Orthorhombic Hf2ZrSnO8 from first principles

This crystal was built from Hf2ZrTiO8 (Pmm2; itself made from HfO2 by substitution) by replacing Ti by Nb, then replacing Nb by Sn.

We optimised the atoms and lattice with plane-wave PBEsol in GPAW, keeping the symmetry. We then ran r2SCAN (VASP) on the result. For comparison we relaxed it with the machine-learned potential MACE-MPA-0.

Computing times, on virtual CPUs of a shared server
Method | k-points | One run
PBEsol (GPAW) | 9×9×3 | 2.8 min on 6 CPUs
r2SCAN (VASP) | 9×9×3 | not given
MACE-MPA-0 | n/a | under 1 s on 1 CPU
One run is the wall time to compute the 12-atom cell from scratch, at fixed geometry with those k-points, plus any analysis of its bands, orbitals and charges, which differs between methods.

A machine-learned potential finds that this structure, once disturbed, distorts and gains at least 47 meV per atom.

The crystal is orthorhombic (Pmm2). Its primitive cell in POSCAR format:
Hf2ZrSnO8
1.0
3.5743 0 0
0 3.5653 0
0 0 10.4539
O Sn Zr Hf
8 1 1 2
Direct
0 0.5 0.3497
0.5 0 0.4028
0.5 0 0.1557
0 0.5 0.0973
0 0.5 0.8446
0.5 0 0.9017
0.5 0 0.6503
0 0.5 0.5982
0 0 0.9993
0.5 0.5 0.2524
0.5 0.5 0.7478
0 0 0.5

Hf has 8 O at 2.05 to 2.40 Å; Zr has 8 O at 2.05 to 2.41 Å; Sn has 8 O at 2.06 to 2.42 Å.

Property | Method and value
Band gap (eV) | PBEsol gives 2.56, r2SCAN gives 3.19
Formation energy (eV/atom) | PBEsol gives −3.044, MACE-MPA-0 gives −3.123
Volume per atom (Å³) | PBEsol gives 11.10, MACE-MPA-0 gives 11.50
Harmonic-mean electron mass (m_e) | PBEsol gives 0.440, r2SCAN gives 0.472

In PBEsol the gap is nearly direct; the valence edge is mainly O p; the conduction edge is mainly Sn s and O p.

At 0 K, MACE-MPA-0 finds it unstable, with imaginary vibration at the zone centre (down to 84i cm⁻¹).